Relaxed structures: Zn3Ta2O8

One point defect at a time was put into Zn3Ta2O8: O vacancy (site 4 of 4); Ta-on-Zn antisite (site 1 of 2). The perfect cell has 26 atoms. Its lattice was held, and the atoms relaxed.

Zn3Ta2O8 (C2/c), relaxed in PBEsol (VASP):
{"group": "C2/c", "cell": {"a": 8.865, "b": 8.425, "c": 9.51, "beta": 116.03}, "sites": [["O", "8f", 0.0396, 0.101, 0.1046], ["O", "8f", 0.0536, 0.3639, 0.5905], ["O", "8f", 0.1499, 0.1337, 0.8555], ["O", "8f", 0.1968, 0.3763, 0.3546], ["Ta", "8f", 0.0803, 0.1419, 0.6269], ["Zn", "4e", 0, 0.238, 0.25], ["Zn", "8f", 0.1582, 0.4795, 0.9962]]}

A neutral O vacancy (site 4 of 4) in Zn3Ta2O8 (C2/c), 26-atom cell, relaxed in PBEsol (VASP):
25
Lattice="4.4324 -4.2125 0.0003 4.4324 4.2125 0.0003 -4.1743 0 8.5452" pbc="T T T"
Zn 3.034 0.097 0.106
O 4.513 1.164 0.75
O 4.305 -3.364 0.899
Ta 4.649 3.037 1.063
O 6.92 -1.124 1.194
O 2.095 -1.11 1.293
Zn 3.117 -2.542 2.492
O -0.175 -1.126 3.008
O 4.706 -1.017 3.029
Ta 2.137 2.981 3.111
O 2.243 1.146 3.493
Zn 3.784 0.18 4.235
Zn 0.889 -0.164 4.273
O 2.419 -1.137 5.015
O 2.306 3.464 5.055
Ta 2.544 -2.984 5.417
O 0.011 1.105 5.484
O 4.878 1.13 5.514
Zn 1.353 2.273 6.339
O -2.19 1.115 7.332
O 2.628 1.09 7.26
Ta 0.085 -2.999 7.498
O 0.4 3.377 7.62
O 0.21 -1.126 7.735
Zn 1.686 -0.104 8.5

A neutral Ta-on-Zn antisite (site 1 of 2) in Zn3Ta2O8 (C2/c), 26-atom cell, spin-polarized, relaxed in PBEsol (VASP):
{"group": "C2", "cell": {"a": 8.865, "b": 8.425, "c": 9.51, "beta": 116.03}, "sites": [["O", "4c", 0.0401, 0.8942, 0.3616], ["O", "4c", 0.0455, 0.095, 0.8514], ["O", "4c", 0.0497, 0.3714, 0.3433], ["O", "4c", 0.0653, 0.643, 0.8359], ["O", "4c", 0.1503, 0.8628, 0.1107], ["O", "4c", 0.1733, 0.1196, 0.623], ["O", "4c", 0.1854, 0.3744, 0.0925], ["O", "4c", 0.196, 0.6312, 0.5979], ["Ta", "2b", 0, 0.7571, 0.5], ["Ta", "4c", 0.0583, 0.1539, 0.3909], ["Ta", "4c", 0.0907, 0.8651, 0.888], ["Zn", "2a", 0, 0.2212, 0], ["Zn", "4c", 0.1353, 0.5169, 0.2239], ["Zn", "4c", 0.1663, 0.4833, 0.7453]]}
